Orthorhombic CuGaSTe from first principles

The starting structure is that of CuGaS2 (I-42d), with half of the S replaced by Te in one ordered arrangement.

How was it computed?
The geometry is from PBE (VASP, 500 eV cutoff) under symmetry constraints. Single-point runs followed with the hybrid HSEsol (VASP) and r2SCAN (GPAW). Values from the machine-learned potential PET-OMAD-S follow a separate relaxation.

Computing times, on virtual CPUs of a shared server
Method | k-points | One run
PBE (VASP) | 6×6×6 | not given
r2SCAN (GPAW) | 6×6×6 | 5.2 min on 6 CPUs
HSEsol (VASP) | 3×3×3 | not given
PET-OMAD-S | n/a | under 1 s on 1 CPU
One run is the wall time to compute the 8-atom cell from scratch, at fixed geometry with those k-points, plus any analysis of its bands, orbitals and charges, which differs between methods.

Spin-orbit coupling is left out of the properties listed below, though the crystal holds Te. The formation energy's elemental references include the S8 molecule.

Where are the atoms?
The crystal is orthorhombic (I212121). Its primitive cell in POSCAR format:
CuGaSTe
1.0
-2.8539 -5.7133 2.8825
2.8539 -5.7133 -2.8825
2.8539 5.7133 2.8825
S Cu Ga Te
2 2 2 2
Direct
0.4943 0.25 0.7443
0.0057 0.75 0.7557
0.8491 0.5991 0.25
0.6509 0.9009 0.75
0.1353 0.3853 0.75
0.3647 0.1147 0.25
0.25 0.5223 0.2723
0.75 0.9777 0.2277

Ga has 2 S at 2.40 and 2 Te at 2.62 Å; Cu has 2 S at 2.34 and 2 Te at 2.60 Å.

What does the calculation predict?
Property | Method and value
Band gap (eV) | PBE gives 0.20, HSEsol gives 1.10, r2SCAN gives 0.53
Formation energy (eV/atom) | PBE gives −0.373, PET-OMAD-S gives −0.368
Volume per atom (Å³) | PBE gives 23.50, PET-OMAD-S gives 22.30
Bulk modulus (GPa) | PET-OMAD-S gives 64

The PBE gap is so narrow that the bands may be crossed or inverted.

What is known of its stability?
At 0 K, PET-OMAD-S finds no imaginary vibration in a supercell of 64 atoms.